Relaxed structures: V3Mo3B4

In V3Mo3B4, one V atom in 9 (6-fold site) was replaced by Ti, Cr or Nb. All runs used one cell of 30 atoms, in which the atoms and the lattice relaxed.

V3Mo3B4 (C2), relaxed in r2SCAN:
{"group": "C2", "cell": {"a": 8.244, "b": 8.264, "c": 3.095, "beta": 90.0}, "sites": [["B", "2b", 0, 0.2056, 0.5], ["B", "2b", 0, 0.4347, 0.5], ["B", "4c", 0.11, 0.8276, 0.5001], ["Mo", "2a", 0, 0.6455, 0], ["Mo", "4c", 0.1791, 0.3221, 0.9997], ["V", "2a", 0, 0.0004, 0], ["V", "4c", 0.2478, 0.0726, 0.5001]]}

V3Mo3B4 (C2), relaxed in r2SCAN+rVV10:
{"group": "C2", "cell": {"a": 8.231, "b": 8.25, "c": 3.091, "beta": 90.0}, "sites": [["B", "2b", 0, 0.2054, 0.5], ["B", "2b", 0, 0.4348, 0.5], ["B", "4c", 0.1101, 0.8276, 0.5001], ["Mo", "2a", 0, 0.6455, 0], ["Mo", "4c", 0.1791, 0.3221, 0.9998], ["V", "2a", 0, 0.0004, 0], ["V", "4c", 0.2478, 0.0726, 0.5]]}

Ti substituting for V (6-fold site) in V3Mo3B4 (C2), 1 in 9, relaxed in r2SCAN:
30
Lattice="3.1061 4.1249 -4.1453 -3.1061 -4.1249 -4.1453 -6.2119 4.1246 -4.1453" pbc="T T T"
B -4.642 3.216 -10.992
Mo -3.101 4.126 -9.491
V -4.656 2.045 -8.895
V -7.748 2.053 -8.894
V -1.572 2.052 -8.894
B -4.654 4.125 -7.746
B -1.553 4.125 -7.742
B -4.659 -0.908 -6.861
B -4.659 0.907 -6.861
B -1.569 -0.915 -6.849
B -7.749 0.915 -6.849
B -1.57 0.909 -6.846
Mo -6.209 2.65 -6.82
Mo -0.005 2.647 -6.821
Mo -3.106 2.651 -6.819
Mo -3.101 5.603 -6.821
B -4.636 4.127 -5.871
B -1.553 4.125 -5.852
Mo -3.111 -0.001 -5.346
Mo 0 0 -5.341
V -4.64 2.072 -4.749
V -1.556 2.08 -4.75
V 1.536 2.072 -4.749
V -3.1 4.125 -4.149
V -0.006 4.125 -4.149
B -1.558 0 -3.601
Mo -3.106 1.474 -2.673
Mo -0.003 1.475 -2.674
B -1.576 -0.002 -1.726
Ti 0 0 -0.011

Ti substituting for V (6-fold site) in V3Mo3B4 (C2), 1 in 9, relaxed in PBEsol:
30
Lattice="3.0889 4.1042 -4.1249 -3.0889 -4.1042 -4.1249 -6.1779 4.1043 -4.1249" pbc="T T T"
B -4.617 3.195 -10.937
Mo -3.084 4.106 -9.449
V -7.707 2.041 -8.849
V -4.63 2.034 -8.85
V -1.562 2.04 -8.849
B -4.629 4.104 -7.715
B -1.545 4.104 -7.71
B -4.634 -0.908 -6.827
B -1.56 -0.915 -6.815
B -7.707 0.915 -6.815
B -4.633 0.908 -6.827
B -1.56 0.909 -6.813
Mo -6.175 2.639 -6.786
Mo -3.089 2.639 -6.785
Mo -0.005 2.636 -6.787
Mo -3.084 5.572 -6.787
B -4.611 4.107 -5.837
B -1.545 4.104 -5.818
Mo -3.094 -0.001 -5.324
Mo 0 0 -5.32
V -4.616 2.064 -4.724
V -1.548 2.07 -4.725
V 1.53 2.063 -4.724
V -3.083 4.105 -4.126
V -0.006 4.104 -4.126
B -1.549 0 -3.59
Mo -3.089 1.465 -2.66
Mo -0.003 1.465 -2.661
B -1.567 -0.002 -1.712
Ti 0 0 -0.01

Ti substituting for V (6-fold site) in V3Mo3B4 (C2), 1 in 9, relaxed in r2SCAN+rVV10:
30
Lattice="3.1008 4.1185 -4.1385 -3.1008 -4.1185 -4.1385 -6.2014 4.1184 -4.1385" pbc="T T T"
B -4.634 3.21 -10.974
Mo -3.096 4.12 -9.476
V -7.735 2.05 -8.879
V -4.648 2.042 -8.88
V -1.569 2.049 -8.879
B -4.646 4.119 -7.735
B -1.55 4.118 -7.731
B -4.652 -0.907 -6.85
B -4.651 0.907 -6.85
B -1.566 -0.914 -6.838
B -7.736 0.914 -6.838
B -1.567 0.908 -6.836
Mo -6.198 2.646 -6.809
Mo -3.101 2.646 -6.807
Mo -0.005 2.643 -6.81
Mo -3.096 5.594 -6.81
B -4.629 4.121 -5.859
B -1.55 4.118 -5.84
Mo -3.106 -0.001 -5.337
Mo 0 0 -5.332
V -4.632 2.069 -4.741
V -1.553 2.077 -4.742
V 1.534 2.069 -4.741
V -3.095 4.119 -4.142
V -0.006 4.118 -4.142
B -1.556 0 -3.597
Mo -3.101 1.472 -2.669
Mo -0.003 1.472 -2.67
B -1.573 -0.002 -1.721
Ti 0 0 -0.011

Cr substituting for V (6-fold site) in V3Mo3B4 (C2), 1 in 9, relaxed in r2SCAN:
30
Lattice="3.0884 4.1214 -4.1231 -3.0884 -4.1214 -4.1231 -6.177 4.1217 -4.1231" pbc="T T T"
B -4.642 3.215 -10.953
Mo -3.092 4.122 -9.453
V -7.728 2.037 -8.841
V -4.636 2.041 -8.842
V -1.533 2.039 -8.844
Cr 0 0 -8.239
B -4.637 4.121 -7.709
B -1.544 4.122 -7.712
B -4.632 -0.906 -6.824
B -1.535 -0.903 -6.828
B -7.73 0.903 -6.828
B -4.633 0.907 -6.824
B -1.535 0.907 -6.83
Mo -6.18 2.644 -6.776
Mo -3.089 2.643 -6.78
Mo 0.002 2.643 -6.781
Mo -3.091 5.6 -6.781
B -4.645 4.12 -5.808
B -1.544 4.122 -5.816
Mo -3.085 0 -5.33
Mo 0 0 -5.327
V -4.644 2.083 -4.721
V -1.541 2.08 -4.718
V 1.551 2.085 -4.718
V -3.097 4.123 -4.129
V 0.008 4.12 -4.129
B -1.54 0.001 -3.586
Mo -3.088 1.479 -2.657
Mo 0.003 1.478 -2.653
B -1.532 0.002 -1.685

Cr substituting for V (6-fold site) in V3Mo3B4 (C2), 1 in 9, relaxed in PBEsol:
30
Lattice="3.0722 4.1015 -4.1033 -3.0722 -4.1015 -4.1033 -6.1446 4.1015 -4.1033" pbc="T T T"
B -4.618 3.194 -10.901
Mo -3.076 4.102 -9.412
V -7.686 2.027 -8.798
V -4.612 2.03 -8.798
V -1.526 2.029 -8.801
Cr 0 0 -8.194
B -4.613 4.1 -7.677
B -1.536 4.101 -7.681
B -4.608 -0.907 -6.791
B -1.527 -0.904 -6.796
B -7.69 0.904 -6.796
B -4.609 0.907 -6.791
B -1.527 0.907 -6.798
Mo -6.148 2.633 -6.743
Mo -3.073 2.633 -6.747
Mo 0.002 2.634 -6.748
Mo -3.074 5.569 -6.748
B -4.621 4.099 -5.776
B -1.536 4.101 -5.784
Mo -3.068 0 -5.308
Mo 0 0 -5.305
V -4.618 2.073 -4.698
V -1.532 2.071 -4.695
V 1.542 2.075 -4.695
V -3.08 4.102 -4.107
V 0.008 4.101 -4.107
B -1.532 0.001 -3.574
Mo -3.072 1.469 -2.644
Mo 0.004 1.468 -2.64
B -1.523 0.002 -1.672

Cr substituting for V (6-fold site) in V3Mo3B4 (C2), 1 in 9, relaxed in r2SCAN+rVV10:
30
Lattice="3.0832 4.1151 -4.1163 -3.0832 -4.1151 -4.1163 -6.1667 4.1153 -4.1163" pbc="T T T"
B -4.634 3.209 -10.936
Mo -3.087 4.116 -9.437
V -7.715 2.034 -8.827
V -4.628 2.038 -8.827
V -1.531 2.036 -8.83
Cr 0 0 -8.226
B -4.629 4.114 -7.697
B -1.542 4.115 -7.7
B -4.624 -0.906 -6.813
B -1.532 -0.903 -6.818
B -7.717 0.903 -6.818
B -4.625 0.906 -6.813
B -1.532 0.906 -6.82
Mo -6.17 2.64 -6.765
Mo -3.084 2.639 -6.769
Mo 0.002 2.64 -6.769
Mo -3.085 5.591 -6.769
B -4.637 4.113 -5.797
B -1.542 4.115 -5.805
Mo -3.08 0 -5.321
Mo 0 0 -5.318
V -4.636 2.08 -4.713
V -1.538 2.077 -4.711
V 1.548 2.082 -4.71
V -3.092 4.117 -4.122
V 0.008 4.114 -4.122
B -1.537 0.001 -3.581
Mo -3.083 1.476 -2.652
Mo 0.003 1.475 -2.648
B -1.53 0.002 -1.681

Nb substituting for V (6-fold site) in V3Mo3B4 (C2), 1 in 9, relaxed in r2SCAN:
30
Lattice="3.1151 4.1344 -4.1545 -3.1151 -4.1344 -4.1545 -6.2307 4.1347 -4.1545" pbc="T T T"
B -4.638 3.216 -10.999
Mo -3.108 4.138 -9.508
V -4.67 2.048 -8.913
V -7.76 2.066 -8.917
V -1.589 2.066 -8.919
B -4.667 4.135 -7.77
B -1.558 4.135 -7.758
B -4.673 -0.91 -6.877
B -4.673 0.91 -6.877
B -1.592 -0.925 -6.849
B -7.754 0.925 -6.849
B -1.593 0.919 -6.845
Mo -6.225 2.655 -6.842
Mo -3.116 2.655 -6.835
Mo -0.008 2.662 -6.831
Mo -3.107 5.607 -6.831
B -4.635 4.137 -5.901
B -1.558 4.135 -5.862
Mo -3.123 -0.003 -5.353
Mo 0 0 -5.351
V -4.642 2.069 -4.765
V -1.561 2.087 -4.758
V 1.529 2.069 -4.763
V -3.102 4.133 -4.156
V -0.013 4.136 -4.156
B -1.563 -0.001 -3.616
Mo -3.115 1.48 -2.681
Mo -0.006 1.48 -2.688
B -1.595 -0.002 -1.747
Nb 0 0 -0.018

Nb substituting for V (6-fold site) in V3Mo3B4 (C2), 1 in 9, relaxed in PBEsol:
30
Lattice="3.0984 4.1137 -4.1337 -3.0984 -4.1137 -4.1337 -6.1973 4.1142 -4.1337" pbc="T T T"
B -4.614 3.195 -10.944
Mo -3.09 4.118 -9.465
V -4.644 2.037 -8.868
V -7.719 2.055 -8.872
V -1.58 2.054 -8.874
V -3.112 0.001 -8.266
B -4.642 4.115 -7.737
B -1.549 4.114 -7.726
B -4.648 -0.911 -6.842
B -1.583 -0.926 -6.815
B -7.713 0.926 -6.815
B -4.648 0.911 -6.842
B -1.583 0.919 -6.811
Mo -6.191 2.645 -6.808
Mo -3.099 2.644 -6.801
Mo -0.009 2.651 -6.797
Mo -3.09 5.577 -6.797
B -4.61 4.117 -5.866
B -1.549 4.114 -5.828
Mo -3.107 -0.003 -5.331
Mo 0 0 -5.329
V -4.617 2.06 -4.74
V -1.553 2.077 -4.734
V 1.522 2.06 -4.738
V -3.086 4.113 -4.133
B -1.555 -0.001 -3.604
Mo -3.098 1.47 -2.667
Mo -0.006 1.469 -2.674
B -1.588 -0.003 -1.733
Nb 0 0 -0.017

Nb substituting for V (6-fold site) in V3Mo3B4 (C2), 1 in 9, relaxed in r2SCAN+rVV10:
30
Lattice="3.1098 4.128 -4.1477 -3.1098 -4.128 -4.1477 -6.2202 4.1284 -4.1477" pbc="T T T"
B -4.63 3.21 -10.982
Mo -3.102 4.131 -9.493
V -4.662 2.045 -8.898
V -7.747 2.063 -8.903
V -1.586 2.062 -8.904
B -4.659 4.129 -7.759
B -1.555 4.128 -7.747
B -4.665 -0.909 -6.866
B -4.665 0.91 -6.866
B -1.589 -0.925 -6.838
B -7.741 0.925 -6.838
B -1.59 0.919 -6.834
Mo -6.214 2.651 -6.831
Mo -3.11 2.651 -6.824
Mo -0.008 2.658 -6.82
Mo -3.102 5.599 -6.82
B -4.627 4.131 -5.89
B -1.555 4.128 -5.851
Mo -3.118 -0.003 -5.345
Mo 0 0 -5.343
V -4.634 2.066 -4.757
V -1.558 2.084 -4.751
V 1.527 2.066 -4.755
V -3.097 4.127 -4.15
V -0.013 4.13 -4.15
B -1.561 -0.001 -3.611
Mo -3.11 1.478 -2.676
Mo -0.006 1.477 -2.683
B -1.593 -0.002 -1.742
Nb 0 0 -0.018
